Relaxed structures: Ga4AlPAs4

One point defect at a time was put into Ga4AlPAs4: P-on-As antisite (site 1 of 4); P-on-As antisite (site 4 of 4). The perfect cell has 30 atoms. Its lattice was held, and the atoms relaxed.

Ga4AlPAs4 (Cm), relaxed in PBEsol (VASP):
{"group": "Cm", "cell": {"a": 6.883, "b": 3.974, "c": 16.389, "beta": 98.05}, "sites": [["Al", "2a", 0.4, 0, 0.1998], ["As", "2a", 0.0495, 0, 0.1485], ["As", "2a", 0.1488, 0.5, 0.9463], ["As", "2a", 0.3511, 0.5, 0.5536], ["As", "2a", 0.4506, 0, 0.3514], ["Ga", "2a", 0.0984, 0.5, 0.7952], ["Ga", "2a", 0.2014, 0, 0.6048], ["Ga", "2a", 0.3011, 0.5, 0.4029], ["Ga", "2a", 0.4992, 0.5, 0.9974], ["P", "2a", 0.25, 0, 0.7501]]}

A neutral P-on-As antisite (site 1 of 4) in Ga4AlPAs4 (Cm), 30-atom cell, relaxed in PBEsol (VASP):
30
Lattice="0 -6.883 0 -5.9608 -3.4415 0 1.9869 -1.1472 -16.2277" pbc="T T T"
Ga -3.974 -4.588 -16.195
Ga 0 -4.589 -16.195
As -3.966 -9.172 -15.375
As -1.987 -5.745 -15.375
As -0.008 -2.29 -15.375
Ga -3.968 -9.173 -12.916
Ga -1.988 -5.743 -12.916
Ga -0.005 -2.291 -12.916
P -3.977 -6.881 -12.175
P 0.003 -6.881 -12.18
P -1.987 -3.445 -12.18
Ga -3.975 -6.882 -9.81
Ga 0.002 -6.882 -9.818
Ga -1.986 -3.444 -9.818
As -1.984 -8.032 -8.979
As -3.973 -4.586 -8.975
As -0.002 -4.591 -8.975
Ga -1.985 -8.031 -6.527
Ga -3.974 -4.587 -6.523
Ga -0.002 -4.59 -6.523
As -3.973 -9.17 -5.681
As -1.993 -5.74 -5.681
As 0.005 -2.297 -5.681
Al -3.974 -9.118 -3.216
Al -2.038 -5.765 -3.216
Al 0.05 -2.323 -3.216
P -3.974 -6.883 -2.406
As 0 -6.882 -2.418
As -1.987 -3.442 -2.418
Ga -3.974 -6.883 -0.021

A neutral P-on-As antisite (site 4 of 4) in Ga4AlPAs4 (Cm), 30-atom cell, relaxed in PBEsol (VASP):
30
Lattice="0 -6.883 0 -5.9608 -3.4415 0 1.9869 -1.1472 -16.2277" pbc="T T T"
Ga -1.935 -8.06 -16.159
Ga 0 -4.527 -16.159
Ga 1.934 -1.178 -16.159
As -3.974 -9.178 -15.36
As -1.987 -5.735 -15.36
P 0 -2.294 -15.353
Ga 0 -2.294 -12.968
Ga -3.974 -9.177 -12.911
Ga -1.987 -5.735 -12.911
P -3.981 -6.879 -12.191
P -0.001 -6.891 -12.191
P -1.98 -3.437 -12.191
Ga -3.979 -6.88 -9.828
Ga -0.001 -6.892 -9.828
Ga -1.98 -3.436 -9.828
As -1.991 -8.028 -8.985
As -3.969 -4.586 -8.992
As 0 -4.594 -8.992
Ga -1.988 -8.029 -6.531
Ga -3.973 -4.588 -6.542
Ga 0 -4.59 -6.542
As -3.977 -9.179 -5.694
As -1.987 -5.732 -5.694
As 0.003 -2.296 -5.698
Al -3.977 -9.179 -3.229
Al -1.987 -5.733 -3.229
Al 0.003 -2.296 -3.232
As -3.968 -6.887 -2.39
As -0.007 -6.887 -2.39
As -1.986 -3.434 -2.39
